Relaxed structures: Ca3Mg3In2

One point defect at a time was put into Ca3Mg3In2: In vacancy; Mg-on-In antisite. The perfect cell has 24 atoms. Its lattice was held, and the atoms relaxed.

A neutral In vacancy in Ca3Mg3In2 (P-62m), 24-atom cell, relaxed in r2SCAN (VASP):
{"group": "R3", "cell": {"a": 13.83, "c": 12.815}, "sites": [["Ca", "9b", 0.0581, 0.8684, 0.0115], ["Ca", "9b", 0.062, 0.866, 0.3248], ["Ca", "9b", 0.063, 0.8696, 0.6643], ["In", "3a", 0, 0, 0.4905], ["In", "3a", 0, 0, 0.8396], ["In", "9b", 0.0047, 0.6673, 0.5001], ["Mg", "9b", 0.1435, 0.397, 0.8384], ["Mg", "9b", 0.157, 0.4111, 0.1585], ["Mg", "9b", 0.1624, 0.4128, 0.5035]]}

A neutral In vacancy in Ca3Mg3In2 (P-62m), 24-atom cell, relaxed in PBEsol (Quantum ESPRESSO):
{"group": "R3", "cell": {"a": 13.746, "c": 12.538}, "sites": [["Ca", "9b", 0.0575, 0.8694, 0.011], ["Ca", "9b", 0.0608, 0.8668, 0.3254], ["Ca", "9b", 0.0641, 0.8686, 0.6642], ["In", "3a", 0, 0, 0.4943], ["In", "3a", 0, 0, 0.8358], ["In", "9b", 0.0039, 0.6671, 0.5], ["Mg", "9b", 0.1448, 0.3986, 0.8397], ["Mg", "9b", 0.1567, 0.4107, 0.1596], ["Mg", "9b", 0.1612, 0.4122, 0.5011]]}

A neutral Mg-on-In antisite in Ca3Mg3In2 (P-62m), 24-atom cell, relaxed in r2SCAN (VASP):
{"group": "R3", "cell": {"a": 13.83, "c": 12.815}, "sites": [["Ca", "9b", 0.0614, 0.8689, 0.6674], ["Ca", "9b", 0.0653, 0.8618, 0.0009], ["Ca", "9b", 0.0687, 0.8638, 0.3318], ["In", "3a", 0, 0, 0.4895], ["In", "3a", 0, 0, 0.8445], ["In", "9b", 0.002, 0.6684, 0.4999], ["Mg", "3a", 0, 0, 0.1661], ["Mg", "9b", 0.1539, 0.4089, 0.8299], ["Mg", "9b", 0.1578, 0.4128, 0.5075], ["Mg", "9b", 0.1582, 0.4138, 0.1624]]}

A neutral Mg-on-In antisite in Ca3Mg3In2 (P-62m), 24-atom cell, relaxed in PBEsol (Quantum ESPRESSO):
{"group": "R3", "cell": {"a": 13.746, "c": 12.538}, "sites": [["Ca", "9b", 0.0609, 0.8691, 0.6674], ["Ca", "9b", 0.0651, 0.8617, 0.0009], ["Ca", "9b", 0.0686, 0.8637, 0.3318], ["In", "3a", 0, 0, 0.4889], ["In", "3a", 0, 0, 0.8449], ["In", "9b", 0.0021, 0.6685, 0.5], ["Mg", "3a", 0, 0, 0.1663], ["Mg", "9b", 0.1536, 0.4089, 0.8298], ["Mg", "9b", 0.1572, 0.4124, 0.508], ["Mg", "9b", 0.1577, 0.4136, 0.1622]]}
